Relaxed structures: Fe3Pd4

In Fe3Pd4, every Fe atom was replaced by Mn or Os. Each began in the structure of Fe3Pd4, and the atoms and the lattice relaxed within its symmetry.

Fe3Pd4 (C2/m), spin-polarized, relaxed in PBEsol (our DFT code):
{"group": "C2/m", "cell": {"a": 8.504, "b": 3.732, "c": 5.975, "beta": 96.97}, "sites": [["Fe", "2a", 0, 0, 0], ["Fe", "4i", 0.2172, 0.5, 0.143], ["Pd", "4i", 0.0719, 0.5, 0.7357], ["Pd", "4i", 0.1436, 0, 0.4183]]}

Fe3Pd4 (C2/m), spin-polarized, relaxed in BEEF-vdW (VASP):
{"group": "C2/m", "cell": {"a": 8.722, "b": 3.891, "c": 5.979, "beta": 95.1}, "sites": [["Fe", "2a", 0, 0, 0], ["Fe", "4i", 0.227, 0.5, 0.1401], ["Pd", "4i", 0.0654, 0.5, 0.7367], ["Pd", "4i", 0.1457, 0, 0.4157]]}

Fe3Pd4 (C2/m), spin-polarized, relaxed in HSE06 (our DFT code):
{"group": "C2/m", "cell": {"a": 8.752, "b": 3.892, "c": 5.998, "beta": 95.82}, "sites": [["Fe", "2a", 0, 0, 0], ["Fe", "4i", 0.2234, 0.5, 0.1546], ["Pd", "4i", 0.0693, 0.5, 0.7337], ["Pd", "4i", 0.1426, 0, 0.4163]]}

Fe3Pd4 (C2/m), spin-polarized, relaxed in HSE12s (our DFT code):
{"group": "C2/m", "cell": {"a": 8.88, "b": 3.992, "c": 5.932, "beta": 95.41}, "sites": [["Fe", "2a", 0, 0, 0], ["Fe", "4i", 0.2218, 0.5, 0.1637], ["Pd", "4i", 0.0711, 0.5, 0.7359], ["Pd", "4i", 0.1405, 0, 0.4142]]}

Mn3Pd4 (C2/m), spin-polarized, not the ground state, relaxed in PBEsol (our DFT code):
{"group": "C2/m", "cell": {"a": 8.851, "b": 3.925, "c": 5.898, "beta": 97.75}, "sites": [["Mn", "2a", 0, 0, 0], ["Mn", "4i", 0.2153, 0.5, 0.1634], ["Pd", "4i", 0.0787, 0.5, 0.7381], ["Pd", "4i", 0.1384, 0, 0.4177]]}

Mn3Pd4 (C2/m), spin-polarized, not the ground state, relaxed in BEEF-vdW (VASP):
{"group": "C2/m", "cell": {"a": 9.161, "b": 4.053, "c": 6.013, "beta": 97.06}, "sites": [["Mn", "2a", 0, 0, 0], ["Mn", "4i", 0.2151, 0.5, 0.1667], ["Pd", "4i", 0.0796, 0.5, 0.7416], ["Pd", "4i", 0.1375, 0, 0.4166]]}

Mn3Pd4 (C2/m), spin-polarized, not the ground state, relaxed in HSE06 (our DFT code):
{"group": "C2/m", "cell": {"a": 9.202, "b": 4.13, "c": 5.814, "beta": 95.14}, "sites": [["Mn", "2a", 0, 0, 0], ["Mn", "4i", 0.2127, 0.5, 0.176], ["Pd", "4i", 0.0803, 0.5, 0.7403], ["Pd", "4i", 0.1361, 0, 0.4171]]}

Os3Pd4 (C2/m), relaxed in PBEsol (our DFT code):
{"group": "C2/m", "cell": {"a": 8.645, "b": 3.811, "c": 6.102, "beta": 98.28}, "sites": [["Os", "2a", 0, 0, 0], ["Os", "4i", 0.2162, 0.5, 0.1273], ["Pd", "4i", 0.0665, 0.5, 0.7205], ["Pd", "4i", 0.1464, 0, 0.4295]]}

Os3Pd4 (C2/m), relaxed in BEEF-vdW (VASP):
{"group": "C2/m", "cell": {"a": 8.795, "b": 3.868, "c": 6.23, "beta": 97.95}, "sites": [["Os", "2a", 0, 0, 0], ["Os", "4i", 0.2165, 0.5, 0.122], ["Pd", "4i", 0.0663, 0.5, 0.7206], ["Pd", "4i", 0.1463, 0, 0.4283]]}

Os3Pd4 (C2/m), relaxed in HSE06 (our DFT code):
{"group": "C2/m", "cell": {"a": 8.69, "b": 3.8, "c": 6.12, "beta": 97.96}, "sites": [["Os", "2a", 0, 0, 0], ["Os", "4i", 0.2159, 0.5, 0.1225], ["Pd", "4i", 0.0656, 0.5, 0.7207], ["Pd", "4i", 0.1467, 0, 0.4299]]}

Os3Pd4 (C2/m), relaxed in HSE12s (our DFT code):
{"group": "C2/m", "cell": {"a": 8.674, "b": 3.79, "c": 6.109, "beta": 97.77}, "sites": [["Os", "2a", 0, 0, 0], ["Os", "4i", 0.2157, 0.5, 0.1209], ["Pd", "4i", 0.0657, 0.5, 0.7204], ["Pd", "4i", 0.1465, 0, 0.4297]]}

Os3Pd4 (C2/m), held on the lattice of Fe3Pd4, relaxed in r2SCAN (our DFT code):
{"group": "C2/m", "cell": {"a": 8.717, "b": 3.831, "c": 5.862, "beta": 94.39}, "sites": [["Os", "2a", 0, 0, 0], ["Os", "4i", 0.2137, 0.5, 0.1257], ["Pd", "4i", 0.0684, 0.5, 0.717], ["Pd", "4i", 0.1459, 0, 0.4303]]}

Os3Pd4 (C2/m), held on the lattice of Fe3Pd4, relaxed in PBEsol (our DFT code):
{"group": "C2/m", "cell": {"a": 8.504, "b": 3.732, "c": 5.976, "beta": 96.98}, "sites": [["Os", "2a", 0, 0, 0], ["Os", "4i", 0.2144, 0.5, 0.1303], ["Pd", "4i", 0.0683, 0.5, 0.7189], ["Pd", "4i", 0.1456, 0, 0.4302]]}

Os3Pd4 (C2/m), held on the lattice of Fe3Pd4, relaxed in BEEF-vdW (VASP):
{"group": "C2/m", "cell": {"a": 8.723, "b": 3.898, "c": 5.967, "beta": 95.02}, "sites": [["Os", "2a", 0, 0, 0], ["Os", "4i", 0.2144, 0.5, 0.1241], ["Pd", "4i", 0.0682, 0.5, 0.7178], ["Pd", "4i", 0.1457, 0, 0.4296]]}

Os3Pd4 (C2/m), held on the lattice of Fe3Pd4, relaxed in HSE06 (our DFT code):
{"group": "C2/m", "cell": {"a": 8.75, "b": 3.893, "c": 5.996, "beta": 95.8}, "sites": [["Os", "2a", 0, 0, 0], ["Os", "4i", 0.2153, 0.5, 0.1194], ["Pd", "4i", 0.0662, 0.5, 0.7192], ["Pd", "4i", 0.1465, 0, 0.4298]]}

Os3Pd4 (C2/m), held on the lattice of Fe3Pd4, relaxed in HSE12s (our DFT code):
{"group": "C2/m", "cell": {"a": 8.84, "b": 3.974, "c": 5.991, "beta": 96.16}, "sites": [["Os", "2a", 0, 0, 0], ["Os", "4i", 0.2201, 0.5, 0.1127], ["Pd", "4i", 0.0637, 0.5, 0.7197], ["Pd", "4i", 0.1469, 0, 0.4308]]}
